Relaxed structures: ZnO

One point defect at a time was put into ZnO: O vacancy (site 1 of 6); Zn vacancy (site 1 of 6). The perfect cell has 36 atoms. Its lattice was held, and the atoms relaxed.

A neutral O vacancy (site 1 of 6) in ZnO (P3m1), 36-atom cell, relaxed in r2SCAN:
{"group": "P31m", "cell": {"a": 5.593, "c": 15.687}, "sites": [["O", "1a", 0, 0, 0.4592], ["O", "1a", 0, 0, 0.792], ["O", "2b", "1/3", "2/3", 0.1282], ["O", "2b", "1/3", "2/3", 0.4547], ["O", "2b", "1/3", "2/3", 0.7957], ["O", "3c", 0, 0.3284, 0.2876], ["O", "3c", 0, 0.3354, 0.6252], ["O", "3c", 0, 0.6758, 0.9635], ["Zn", "1a", 0, 0, 0.0183], ["Zn", "1a", 0, 0, 0.334], ["Zn", "1a", 0, 0, 0.6654], ["Zn", "2b", "1/3", "2/3", 0.0012], ["Zn", "2b", "1/3", "2/3", 0.3274], ["Zn", "2b", "1/3", "2/3", 0.6686], ["Zn", "3c", 0, 0.3043, 0.1615], ["Zn", "3c", 0, 0.3366, 0.4986], ["Zn", "3c", 0, 0.6709, 0.8369]]}

A neutral O vacancy (site 1 of 6) in ZnO (P3m1), 36-atom cell, relaxed in PBEsol:
{"group": "P31m", "cell": {"a": 5.585, "c": 15.686}, "sites": [["O", "1a", 0, 0, 0.459], ["O", "1a", 0, 0, 0.7921], ["O", "2b", "1/3", "2/3", 0.1283], ["O", "2b", "1/3", "2/3", 0.4545], ["O", "2b", "1/3", "2/3", 0.7957], ["O", "3c", 0, 0.3283, 0.2872], ["O", "3c", 0, 0.3354, 0.6251], ["O", "3c", 0, 0.6759, 0.9636], ["Zn", "1a", 0, 0, 0.0187], ["Zn", "1a", 0, 0, 0.3339], ["Zn", "1a", 0, 0, 0.6656], ["Zn", "2b", "1/3", "2/3", 0.0015], ["Zn", "2b", "1/3", "2/3", 0.3273], ["Zn", "2b", "1/3", "2/3", 0.6688], ["Zn", "3c", 0, 0.3033, 0.1612], ["Zn", "3c", 0, 0.3366, 0.4986], ["Zn", "3c", 0, 0.6709, 0.8371]]}

A neutral O vacancy (site 1 of 6) in ZnO (P3m1), 36-atom cell, relaxed in r2SCAN+D3(BJ)-ATM:
{"group": "P31m", "cell": {"a": 5.581, "c": 15.651}, "sites": [["O", "1a", 0, 0, 0.4593], ["O", "1a", 0, 0, 0.7919], ["O", "2b", "1/3", "2/3", 0.1283], ["O", "2b", "1/3", "2/3", 0.4545], ["O", "2b", "1/3", "2/3", 0.7959], ["O", "3c", 0, 0.3281, 0.2873], ["O", "3c", 0, 0.3355, 0.6251], ["O", "3c", 0, 0.6762, 0.9637], ["Zn", "1a", 0, 0, 0.019], ["Zn", "1a", 0, 0, 0.3341], ["Zn", "1a", 0, 0, 0.6653], ["Zn", "2b", "1/3", "2/3", 0.0013], ["Zn", "2b", "1/3", "2/3", 0.3271], ["Zn", "2b", "1/3", "2/3", 0.6688], ["Zn", "3c", 0, 0.3031, 0.1612], ["Zn", "3c", 0, 0.3368, 0.4985], ["Zn", "3c", 0, 0.6711, 0.837]]}

A neutral Zn vacancy (site 1 of 6) in ZnO (P3m1), 36-atom cell, spin-polarized, relaxed in r2SCAN:
{"group": "P31m", "cell": {"a": 5.593, "c": 15.687}, "sites": [["O", "1a", 0, 0, 0.141], ["O", "1a", 0, 0, 0.4567], ["O", "1a", 0, 0, 0.7934], ["O", "2b", "1/3", "2/3", 0.1278], ["O", "2b", "1/3", "2/3", 0.4598], ["O", "2b", "1/3", "2/3", 0.7898], ["O", "3c", 0, 0.3315, 0.6245], ["O", "3c", 0, 0.3376, 0.294], ["O", "3c", 0, 0.6188, 0.9554], ["Zn", "1a", 0, 0, 0.3293], ["Zn", "1a", 0, 0, 0.6675], ["Zn", "2b", "1/3", "2/3", 0.0024], ["Zn", "2b", "1/3", "2/3", 0.3339], ["Zn", "2b", "1/3", "2/3", 0.6651], ["Zn", "3c", 0, 0.3305, 0.1661], ["Zn", "3c", 0, 0.331, 0.499], ["Zn", "3c", 0, 0.6661, 0.8346]]}

A neutral Zn vacancy (site 1 of 6) in ZnO (P3m1), 36-atom cell, spin-polarized, relaxed in PBEsol:
{"group": "P31m", "cell": {"a": 5.585, "c": 15.686}, "sites": [["O", "1a", 0, 0, 0.141], ["O", "1a", 0, 0, 0.4565], ["O", "1a", 0, 0, 0.7934], ["O", "2b", "1/3", "2/3", 0.1272], ["O", "2b", "1/3", "2/3", 0.4598], ["O", "2b", "1/3", "2/3", 0.7898], ["O", "3c", 0, 0.3316, 0.6246], ["O", "3c", 0, 0.3378, 0.2938], ["O", "3c", 0, 0.6226, 0.9556], ["Zn", "1a", 0, 0, 0.3291], ["Zn", "1a", 0, 0, 0.6678], ["Zn", "2b", "1/3", "2/3", 0.0015], ["Zn", "2b", "1/3", "2/3", 0.334], ["Zn", "2b", "1/3", "2/3", 0.6654], ["Zn", "3c", 0, 0.3307, 0.1659], ["Zn", "3c", 0, 0.3308, 0.4991], ["Zn", "3c", 0, 0.6661, 0.8352]]}

A neutral Zn vacancy (site 1 of 6) in ZnO (P3m1), 36-atom cell, spin-polarized, relaxed in r2SCAN+D3(BJ)-ATM:
{"group": "P31m", "cell": {"a": 5.581, "c": 15.651}, "sites": [["O", "1a", 0, 0, 0.1398], ["O", "1a", 0, 0, 0.4567], ["O", "1a", 0, 0, 0.7933], ["O", "2b", "1/3", "2/3", 0.1278], ["O", "2b", "1/3", "2/3", 0.4597], ["O", "2b", "1/3", "2/3", 0.7901], ["O", "3c", 0, 0.3317, 0.6246], ["O", "3c", 0, 0.3373, 0.2938], ["O", "3c", 0, 0.6219, 0.9559], ["Zn", "1a", 0, 0, 0.3294], ["Zn", "1a", 0, 0, 0.6674], ["Zn", "2b", "1/3", "2/3", 0.0022], ["Zn", "2b", "1/3", "2/3", 0.3337], ["Zn", "2b", "1/3", "2/3", 0.6654], ["Zn", "3c", 0, 0.3302, 0.1658], ["Zn", "3c", 0, 0.3311, 0.499], ["Zn", "3c", 0, 0.6666, 0.8349]]}
